Orthorhombic CuAgV2O6 from first principles

This crystal was derived from CuVO3 (Im-3) by replacing 50% of the Cu by Ag in an ordered pattern.

Method
r2SCAN: meta-GGA DFT (VASP), gave the structure
PET-MAD-S 1.6: machine-learned potential, relaxed for itself
PBEsol: all-electron DFT (FLEUR), at the r2SCAN geometry

Computing times, on virtual CPUs of a shared Intel Xeon server
Method | k-points | One run
r2SCAN (VASP) | 6×6×6 | not given
r2SCAN (GPAW) | 6×6×6 | 15 min on 8 CPUs
PBEsol (FLEUR) | 6×6×6 | not given
mBEEF (VASP) | 6×6×6 | not given
PET-MAD-S 1.6 | n/a | under 1 s on 1 CPU
One run is the wall time to compute the 20-atom cell from scratch, at fixed geometry with those k-points, plus any analysis of its bands, orbitals and charges, which differs between methods.

The density of states is a broadened average over interpolated bands, and can be 20% or more from the value at the Fermi level itself.

Structure
The crystal is orthorhombic (Immm). Its primitive cell in extended XYZ format, in Å:
20
Lattice="-3.6765 3.673 3.6342 3.6765 -3.673 3.6342 3.6765 3.673 -3.6342" pbc="T T T"
O 5.243 1.494 0
O -1.566 2.179 3.634
O 1.566 2.179 3.634
O 2.11 1.494 0
O 2.307 3.673 -1.453
O 1.369 0 5.087
O 1.369 0 2.181
O 2.307 3.673 1.453
O 0 2.261 1.408
O 3.676 1.412 2.227
O 3.676 -1.412 2.227
O 0 5.085 1.408
V -1.838 1.836 1.817
V 1.838 1.836 1.817
V 1.838 -1.836 1.817
V 1.838 1.836 -1.817
Ag 0 0 0
Ag 3.676 0 0
Cu 0 0 3.634
Cu 0 3.673 0

Properties
Property | Method and value
Formation energy (eV/atom) | r2SCAN gives −1.811
Volume per atom (Å³) | r2SCAN gives 9.81, PET-MAD-S 1.6 gives 9.77
Bulk modulus (GPa) | PET-MAD-S 1.6 gives 228
Density of states within 0.4 eV of E_F (states/eV per atom) | r2SCAN gives 0.35, PBEsol gives 0.39

It has no band gap in r2SCAN, and the states at the Fermi level are mainly V d and Cu d.

Stability
At 0 K, PET-MAD-S 1.6 finds it unstable, with imaginary vibration at the zone centre (down to 237i cm⁻¹).